Relaxed structures: Cu3Ga

In Cu3Ga, a fraction x of the Cu atoms was replaced by Au. Every composition used one cell of 8 atoms with 6 of these sites, and the atoms and the lattice relaxed.

Cu3Ga (Pm-3m), relaxed in HSE03:
{"group": "Pm-3m", "cell": {"a": 3.697}, "sites": [["Cu", "3c", 0, 0.5, 0.5], ["Ga", "1a", 0, 0, 0]]}

Cu5AuGa2 (I4/mmm), relaxed in HSE03:
{"group": "I4/mmm", "cell": {"a": 5.505, "c": 7.129}, "sites": [["Au", "2b", 0, 0, 0.5], ["Cu", "2a", 0, 0, 0], ["Cu", "8f", 0.25, 0.25, 0.25], ["Ga", "4c", 0, 0.5, 0]]}

Cu3Au3Ga2 (Fmmm), unstable to distortion according to a learned potential, relaxed in PBEsol:
{"group": "Fmmm", "cell": {"a": 7.419, "b": 7.892, "c": 7.916}, "sites": [["Au", "4a", 0, 0, 0], ["Au", "8c", 0, 0.25, 0.25], ["Cu", "4b", 0, 0, 0.5], ["Cu", "8d", 0.25, 0, 0.25], ["Ga", "8e", 0.25, 0.25, 0]]}

Cu3Au3Ga2 (Fmmm), unstable to distortion according to a learned potential, relaxed in HSE06 (doubtful: it relaxed to a cell whose proportions differ from the given one's by over 8%):
{"group": "Fmmm", "cell": {"a": 7.064, "b": 8.238, "c": 8.254}, "sites": [["Au", "4b", 0, 0, 0.5], ["Au", "8c", 0, 0.25, 0.25], ["Cu", "4a", 0, 0, 0], ["Cu", "8e", 0.25, 0.25, 0], ["Ga", "8d", 0.25, 0, 0.25]]}

Cu3Au3Ga2 (Fmmm), unstable to distortion according to a learned potential, relaxed in HSE03 (doubtful: it relaxed to a cell whose proportions differ from the given one's by over 8%):
{"group": "Fmmm", "cell": {"a": 7.08, "b": 8.241, "c": 8.257}, "sites": [["Au", "4b", 0, 0, 0.5], ["Au", "8c", 0, 0.25, 0.25], ["Cu", "4a", 0, 0, 0], ["Cu", "8e", 0.25, 0.25, 0], ["Ga", "8d", 0.25, 0, 0.25]]}

CuAu5Ga2 (I4/mmm), unstable to distortion according to a learned potential, relaxed in PBEsol:
{"group": "I4/mmm", "cell": {"a": 6.35, "c": 6.376}, "sites": [["Au", "2a", 0, 0, 0], ["Au", "8f", 0.25, 0.25, 0.25], ["Cu", "2b", 0, 0, 0.5], ["Ga", "4c", 0, 0.5, 0]]}

CuAu5Ga2 (I4/mmm), unstable to distortion according to a learned potential, relaxed in HSE03:
{"group": "I4/mmm", "cell": {"a": 6.315, "c": 6.655}, "sites": [["Au", "2a", 0, 0, 0], ["Au", "8f", 0.25, 0.25, 0.25], ["Cu", "2b", 0, 0, 0.5], ["Ga", "4c", 0, 0.5, 0]]}

Au3Ga (Pm-3m), relaxed in r2SCAN:
{"group": "Pm-3m", "cell": {"a": 4.092}, "sites": [["Au", "3c", 0, 0.5, 0.5], ["Ga", "1a", 0, 0, 0]]}

Au3Ga (Pm-3m), relaxed in HSE06:
{"group": "Pm-3m", "cell": {"a": 4.097}, "sites": [["Au", "3c", 0, 0.5, 0.5], ["Ga", "1a", 0, 0, 0]]}

Au3Ga (Pm-3m), relaxed in HSE03:
{"group": "Pm-3m", "cell": {"a": 4.102}, "sites": [["Au", "3c", 0, 0.5, 0.5], ["Ga", "1a", 0, 0, 0]]}
